Relaxed structures: Zr

A uniaxial stress strained pure Zr along [0001]. Positive strain is tensile. The atoms and the rest of the lattice relaxed, so that the only stress is the imposed one.

Zr (P63/mmc), -0.5% uniaxial strain along [0001], relaxed in PBE (VASP):
{"group": "P6_3/mmc", "cell": {"a": 3.236, "c": 5.153}, "sites": [["Zr", "2c", "1/3", "2/3", 0.25]]}

Zr (P63/mmc), +0.5% uniaxial strain along [0001], relaxed in PBE (VASP):
{"group": "P6_3/mmc", "cell": {"a": 3.226, "c": 5.205}, "sites": [["Zr", "2c", "1/3", "2/3", 0.25]]}

Zr (P63/mmc), +1% uniaxial strain along [0001], relaxed in PBE (VASP):
{"group": "P6_3/mmc", "cell": {"a": 3.22, "c": 5.231}, "sites": [["Zr", "2c", "1/3", "2/3", 0.25]]}

Zr (P63/mmc), +1% uniaxial strain along [0001], relaxed in PBEsol (GPAW):
{"group": "P6_3/mmc", "cell": {"a": 3.168, "c": 5.166}, "sites": [["Zr", "2c", "1/3", "2/3", 0.25]]}

Zr (P63/mmc), +1% uniaxial strain along [0001], relaxed in r2SCAN (VASP):
{"group": "P6_3/mmc", "cell": {"a": 3.236, "c": 5.207}, "sites": [["Zr", "2c", "1/3", "2/3", 0.25]]}

Zr (P63/mmc), +1% uniaxial strain along [0001], other dimensions held, relaxed in PBE (VASP):
{"group": "P6_3/mmc", "cell": {"a": 3.231, "c": 5.231}, "sites": [["Zr", "2c", "1/3", "2/3", 0.25]]}
